HfZr5Al2N2 (Amm2)

This crystal was modelled from Hf3AlN (Cmcm) by replacing 83.3% of the Hf by Zr in an ordered pattern.

Structure relaxed by r2SCAN in our DFT code. Relaxed separately: the hybrid HSE06 (our DFT code), PBEsol (our DFT code) and the machine-learned potential PET-OMAD-S.

Computing times, on virtual CPUs of a shared AMD EPYC server
Method | k-points | One run
r2SCAN (our DFT code) | 10×10×4 | 3.2 min on 1 CPU
PBEsol (our DFT code) | 10×10×4 | 2.1 min on 1 CPU
MS-PBEl (VASP) | 10×10×4 | not given
HSE06 (our DFT code) | 10×10×4 | 1.8 min on 8 CPUs
PET-OMAD-S | n/a | under 1 s on 1 CPU
One run is the wall time to compute the 10-atom cell from scratch, at fixed geometry with those k-points, plus any analysis of its bands, orbitals and charges, which differs between methods.

HSE06 tends to make a metal's bands too wide and its moments too large, so a GGA is often nearer to measurement. The density of states is a broadened average over interpolated bands, and can be 20% or more from the value at the Fermi level itself.

The crystal is orthorhombic, Amm2 (No. 38), with a = 8.937 Å, b = 3.364 Å, c = 11.548 Å. Its sites are N 4c (0.253, 0, 0.0003); Al 2b (1/2, 0, 0.7456), 2a (0, 0, 0.2531); Hf 2b (1/2, 0, 0.0452); Zr 2a (0, 0, 0.9549), 4c (0.294, 0, 0.3735), 4c (0.207, 0, 0.6268).

Formation energy (eV/atom): r2SCAN gives −1.095, HSE06 gives −1.078, PBEsol gives −1.063, PET-OMAD-S gives −1.077
Volume per atom (Å³): r2SCAN gives 17.36, HSE06 gives 17.23, PBEsol gives 16.97, PET-OMAD-S gives 16.96
Bulk modulus (GPa): r2SCAN gives 148, PBEsol gives 146, PET-OMAD-S gives 126
Density of states within 0.4 eV of E_F (states/eV per atom): r2SCAN gives 0.53, HSE06 gives 0.41, PBEsol gives 0.60
Shear modulus (GPa): r2SCAN gives 98, PBEsol gives 94, PET-OMAD-S gives 76
Debye temperature from elasticity (K): r2SCAN gives 482, PBEsol gives 471, PET-OMAD-S gives 425

It has no band gap in r2SCAN, and the states at the Fermi level are mainly Zr d. It has none in HSE06 either.

At 0 K, PBEsol finds no imaginary vibration at the zone centre.